Ti5VC6 (P-3m1)

Ti5VC6 was built from Ta5VC6 (P-3m1; itself made from TaC by substitution) by replacing Ta by Ti.

Method
The geometry is from r2SCAN (our DFT code, 500 eV cutoff) under symmetry constraints. Values from PBEsol (our DFT code) follow a separate relaxation.

Computing times, on virtual CPUs of a shared AMD EPYC server
Method | k-points | One run
r2SCAN (our DFT code) | 11×11×2 | 31 s on 1 CPU
PBEsol (our DFT code) | 11×11×2 | 21 s on 1 CPU
r2SCAN-L (VASP) | 11×11×2 | not given
r2SCAN+rVV10 (our DFT code) | 11×11×2 | 17 s on 1 CPU
HSE06 (our DFT code) | 10×10×2 | 44 s on 4 CPUs
HSEsol (our DFT code) | 10×10×2 | 45 s on 4 CPUs
One run is the wall time to compute the 12-atom cell from scratch, at fixed geometry with those k-points, plus any analysis of its bands, orbitals and charges, which differs between methods.

The formation energy's elemental references include diamond-cubic C. The resistivity is only the part that phonons cause in a perfect, ordered crystal, by the Boltzmann equation with harmonic phonons and no thermal expansion. In tests, half of 74 compounds measured 1.1 to 2 times r2SCAN's value, or 1.2 to 2.1 times PBEsol's, in part from their defects. A quarter measured more, carbides often several times as much, and a few about a third less than was computed. The mean over directions is the inverse of the mean conductivity, and is near a polycrystal's value.

Properties
Formation energy (eV/atom): r2SCAN gives −0.973, PBEsol gives −0.866
Volume per atom (Å³): r2SCAN gives 9.91, PBEsol gives 9.68
Resistivity from phonons at 300 K (mean over directions), in μΩ cm: r2SCAN gives 47.9, PBEsol gives 36.2
Bulk modulus (GPa): PBEsol gives 277

It has no band gap in r2SCAN, and the states at the Fermi level are mainly V d, C p and Ti d. It has none in HSE06 or HSEsol either.

Stability
At 0 K, r2SCAN finds no imaginary vibration in a supercell of 600 atoms.

Structure
The crystal is trigonal, P-3m1 (No. 164), with a = 3.037 Å, c = 14.881 Å. Its sites are C 2c (0, 0, 0.2531), 2d (2/3, 1/3, 0.0844), 2d (1/3, 2/3, 0.4216); V 1b (0, 0, 1/2); Ti 2d (2/3, 1/3, 0.3365), 2d (1/3, 2/3, 0.1682), 1a (0, 0, 0).